Relaxed structures: K2ZrTaO6

In K2ZrTaO6, one Zr atom in 4 was replaced by Nb, Sn or Hf. All runs used one cell of 40 atoms, in which the atoms and the lattice relaxed.

K2ZrTaO6 (Fm-3m), relaxed in r2SCAN+SOC:
{"group": "Fm-3m", "cell": {"a": 8.172}, "sites": [["K", "8c", 0.25, 0.25, 0.25], ["O", "24e", 0, 0, 0.2569], ["Ta", "4b", 0, 0, 0.5], ["Zr", "4a", 0, 0, 0]]}

Nb substituting for Zr in K2ZrTaO6 (Fm-3m), 1 in 4, relaxed in r2SCAN:
{"group": "R3m", "cell": {"a": 11.509, "c": 14.101}, "sites": [["K", "3a", 0, 0, 0.2486], ["K", "3a", 0, 0, 0.749], ["K", "9b", 0.0008, 0.5004, 0.7482], ["K", "9b", 0.1673, 0.3346, 0.5821], ["Nb", "3a", 0, 0, 0.9895], ["O", "9b", 0.0812, 0.1625, 0.4184], ["O", "9b", 0.0817, 0.1635, 0.9191], ["O", "9b", 0.1623, 0.0812, 0.5807], ["O", "9b", 0.1666, 0.0833, 0.0845], ["O", "18c", 0.0049, 0.2511, 0.7537], ["O", "18c", 0.0849, 0.4124, 0.9151], ["Ta", "3a", 0, 0, 0.4992], ["Ta", "9b", 0.1707, 0.3414, 0.8295], ["Zr", "9b", 0.167, 0.3341, 0.3332]]}

Nb substituting for Zr in K2ZrTaO6 (Fm-3m), 1 in 4, relaxed in PBEsol:
{"group": "R3m", "cell": {"a": 11.478, "c": 14.061}, "sites": [["K", "3a", 0, 0, 0.2487], ["K", "3a", 0, 0, 0.7491], ["K", "9b", 0.0007, 0.5003, 0.7483], ["K", "9b", 0.1672, 0.3344, 0.5821], ["Nb", "3a", 0, 0, 0.9907], ["O", "9b", 0.0814, 0.1628, 0.4182], ["O", "9b", 0.082, 0.1639, 0.9187], ["O", "9b", 0.1626, 0.0813, 0.5809], ["O", "9b", 0.166, 0.083, 0.084], ["O", "18c", 0.0045, 0.251, 0.7536], ["O", "18c", 0.0848, 0.4125, 0.9152], ["Ta", "3a", 0, 0, 0.4992], ["Ta", "9b", 0.1703, 0.3405, 0.8299], ["Zr", "9b", 0.167, 0.334, 0.3332]]}

Nb substituting for Zr in K2ZrTaO6 (Fm-3m), 1 in 4, relaxed in r2SCAN+SOC:
{"group": "R3m", "cell": {"a": 11.506, "c": 14.097}, "sites": [["K", "3a", 0, 0, 0.2487], ["K", "3a", 0, 0, 0.7489], ["K", "9b", 0.0006, 0.5003, 0.7482], ["K", "9b", 0.1672, 0.3344, 0.582], ["Nb", "3a", 0, 0, 0.9897], ["O", "9b", 0.0812, 0.1625, 0.4184], ["O", "9b", 0.0818, 0.1635, 0.919], ["O", "9b", 0.1623, 0.0811, 0.5807], ["O", "9b", 0.1666, 0.0833, 0.0844], ["O", "18c", 0.0049, 0.2512, 0.7537], ["O", "18c", 0.0849, 0.4124, 0.9151], ["Ta", "3a", 0, 0, 0.4992], ["Ta", "9b", 0.1707, 0.3413, 0.8296], ["Zr", "9b", 0.167, 0.3341, 0.3332]]}

Nb substituting for Zr in K2ZrTaO6 (Fm-3m), 1 in 4, relaxed in HSE06:
{"group": "R3m", "cell": {"a": 11.498, "c": 14.09}, "sites": [["K", "3a", 0, 0, 0.2474], ["K", "3a", 0, 0, 0.7498], ["K", "9b", 0.0025, 0.5012, 0.7475], ["K", "9b", 0.1681, 0.3362, 0.5823], ["Nb", "3a", 0, 0, 0.988], ["O", "9b", 0.0813, 0.1626, 0.4184], ["O", "9b", 0.0813, 0.1626, 0.9197], ["O", "9b", 0.1623, 0.0812, 0.5808], ["O", "9b", 0.1672, 0.0836, 0.0851], ["O", "18c", 0.0048, 0.251, 0.7538], ["O", "18c", 0.0847, 0.4123, 0.9153], ["Ta", "3a", 0, 0, 0.4991], ["Ta", "9b", 0.1713, 0.3426, 0.829], ["Zr", "9b", 0.1671, 0.3342, 0.3332]]}

Sn substituting for Zr in K2ZrTaO6 (Fm-3m), 1 in 4, relaxed in r2SCAN:
{"group": "Pm-3m", "cell": {"a": 8.151}, "sites": [["K", "8g", 0.2489, 0.2489, 0.2489], ["O", "6e", 0, 0, 0.2549], ["O", "6f", 0.2567, 0.5, 0.5], ["O", "12h", 0, 0.2431, 0.5], ["Sn", "1a", 0, 0, 0], ["Ta", "1b", 0.5, 0.5, 0.5], ["Ta", "3d", 0, 0, 0.5], ["Zr", "3c", 0, 0.5, 0.5]]}

Sn substituting for Zr in K2ZrTaO6 (Fm-3m), 1 in 4, relaxed in PBEsol:
{"group": "Pm-3m", "cell": {"a": 8.136}, "sites": [["K", "8g", 0.2491, 0.2491, 0.2491], ["O", "6e", 0, 0, 0.2555], ["O", "6f", 0.2563, 0.5, 0.5], ["O", "12h", 0, 0.2436, 0.5], ["Sn", "1a", 0, 0, 0], ["Ta", "1b", 0.5, 0.5, 0.5], ["Ta", "3d", 0, 0, 0.5], ["Zr", "3c", 0, 0.5, 0.5]]}

Sn substituting for Zr in K2ZrTaO6 (Fm-3m), 1 in 4, relaxed in r2SCAN+SOC:
{"group": "Pm-3m", "cell": {"a": 8.149}, "sites": [["K", "8g", 0.249, 0.249, 0.249], ["O", "6e", 0, 0, 0.255], ["O", "6f", 0.2567, 0.5, 0.5], ["O", "12h", 0, 0.2431, 0.5], ["Sn", "1a", 0, 0, 0], ["Ta", "1b", 0.5, 0.5, 0.5], ["Ta", "3d", 0, 0, 0.5], ["Zr", "3c", 0, 0.5, 0.5]]}

Sn substituting for Zr in K2ZrTaO6 (Fm-3m), 1 in 4, relaxed in HSE06:
{"group": "Pm-3m", "cell": {"a": 8.141}, "sites": [["K", "8g", 0.2485, 0.2485, 0.2485], ["O", "6e", 0, 0, 0.2551], ["O", "6f", 0.2566, 0.5, 0.5], ["O", "12h", 0, 0.2433, 0.5], ["Sn", "1a", 0, 0, 0], ["Ta", "1b", 0.5, 0.5, 0.5], ["Ta", "3d", 0, 0, 0.5], ["Zr", "3c", 0, 0.5, 0.5]]}

Hf substituting for Zr in K2ZrTaO6 (Fm-3m), 1 in 4, relaxed in r2SCAN:
{"group": "Pm-3m", "cell": {"a": 8.166}, "sites": [["Hf", "1a", 0, 0, 0], ["K", "8g", 0.2499, 0.2499, 0.2499], ["O", "6e", 0, 0, 0.2557], ["O", "6f", 0.2568, 0.5, 0.5], ["O", "12h", 0, 0.2431, 0.5], ["Ta", "1b", 0.5, 0.5, 0.5], ["Ta", "3d", 0, 0, 0.5], ["Zr", "3c", 0, 0.5, 0.5]]}

Hf substituting for Zr in K2ZrTaO6 (Fm-3m), 1 in 4, relaxed in PBEsol:
{"group": "Pm-3m", "cell": {"a": 8.147}, "sites": [["Hf", "1a", 0, 0, 0], ["K", "8g", 0.2499, 0.2499, 0.2499], ["O", "6e", 0, 0, 0.2556], ["O", "6f", 0.2564, 0.5, 0.5], ["O", "12h", 0, 0.2435, 0.5], ["Ta", "1b", 0.5, 0.5, 0.5], ["Ta", "3d", 0, 0, 0.5], ["Zr", "3c", 0, 0.5, 0.5]]}

Hf substituting for Zr in K2ZrTaO6 (Fm-3m), 1 in 4, relaxed in r2SCAN+SOC:
{"group": "Pm-3m", "cell": {"a": 8.163}, "sites": [["Hf", "1a", 0, 0, 0], ["K", "8g", 0.2498, 0.2498, 0.2498], ["O", "6e", 0, 0, 0.2557], ["O", "6f", 0.2568, 0.5, 0.5], ["O", "12h", 0, 0.2431, 0.5], ["Ta", "1b", 0.5, 0.5, 0.5], ["Ta", "3d", 0, 0, 0.5], ["Zr", "3c", 0, 0.5, 0.5]]}

Hf substituting for Zr in K2ZrTaO6 (Fm-3m), 1 in 4, relaxed in HSEsol:
{"group": "Pm-3m", "cell": {"a": 8.1}, "sites": [["Hf", "1a", 0, 0, 0], ["K", "8g", 0.2499, 0.2499, 0.2499], ["O", "6e", 0, 0, 0.2559], ["O", "6f", 0.2565, 0.5, 0.5], ["O", "12h", 0, 0.2434, 0.5], ["Ta", "1b", 0.5, 0.5, 0.5], ["Ta", "3d", 0, 0, 0.5], ["Zr", "3c", 0, 0.5, 0.5]]}

Hf substituting for Zr in K2ZrTaO6 (Fm-3m), 1 in 4, relaxed in HSE06:
{"group": "Pm-3m", "cell": {"a": 8.157}, "sites": [["Hf", "1a", 0, 0, 0], ["K", "8g", 0.2499, 0.2499, 0.2499], ["O", "6e", 0, 0, 0.2561], ["O", "6f", 0.2567, 0.5, 0.5], ["O", "12h", 0, 0.2432, 0.5], ["Ta", "1b", 0.5, 0.5, 0.5], ["Ta", "3d", 0, 0, 0.5], ["Zr", "3c", 0, 0.5, 0.5]]}
